Hexagonal BaAs from first principles

This crystal was built from BaBi (P63/mmc) by replacing Bi by As.

Method
Structure relaxed by r2SCAN in the program VASP. Also run on that structure: the hybrid HSE06 (VASP) and RPA@r2SCAN (VASP). Relaxed separately: PBEsol (VASP).

Computing times, on virtual CPUs of a shared Intel Xeon server
Method | k-points | One run
r2SCAN (VASP) | 9×9×6 | not given
r2SCAN (GPAW) | 9×9×6 | 76 s on 4 CPUs
PBEsol (VASP) | 9×9×6 | not given
SCAN (VASP) | 9×9×6 | not given
HSE06 (VASP) | 8×8×6 | not given
RPA@r2SCAN (VASP) | n/a | not given
One run is the wall time to compute the 4-atom cell from scratch, at fixed geometry with those k-points, plus any analysis of its bands, orbitals and charges, which differs between methods. HSE06 (VASP) takes its exact exchange from every second k-point along each axis. The RPA's time for a cell covers about twenty starts of its program, on the primitive cell and several k-meshes, which count as one run.

A machine-learned potential finds that this structure, once disturbed, distorts and gains at least 109 meV per atom. The RPA's numerical error is about 5 meV per atom in a crystal with a clear gap and 15 in one without, or at times three times that, so it doesn't resolve smaller differences. The Fermi velocity is from interpolated bands, which at times puts it 10 to 20% too low. HSE06 tends to make a metal's bands too wide and its moments too large, so a GGA is often nearer to measurement. The density of states is a broadened average over interpolated bands, and can be 20% or more from the value at the Fermi level itself.

Structure
The crystal is hexagonal, P63/mmc (No. 194), with a = 5.179 Å, c = 6.124 Å. Its sites are Ba 2c (1/3, 2/3, 1/4); As 2a (0, 0, 0).

Stability
At 0 K, PBEsol finds it unstable, with imaginary vibration at the zone centre (down to 277i cm⁻¹).

Properties
Method | Formation energy (eV/atom) | Volume per atom (Å³) | Density of states at E_F (states/eV per atom) | Mean Fermi velocity (10⁵ m/s)
r2SCAN | −1.186 | 35.57 | 0.64 | 3.3
HSE06 | n/a | n/a | 0.23 | 7.4
PBEsol | −0.991 | 33.96 | 0.68 | 3.3
RPA@r2SCAN | −1.137 | n/a | n/a | n/a

It has no band gap in r2SCAN, and the states at the Fermi level are mainly As p. It has none in HSE06 either. Local-orbital vdW-DF-C09 in the program SIESTA disagrees on the density of states at E_F, giving 0.87 states/eV per atom.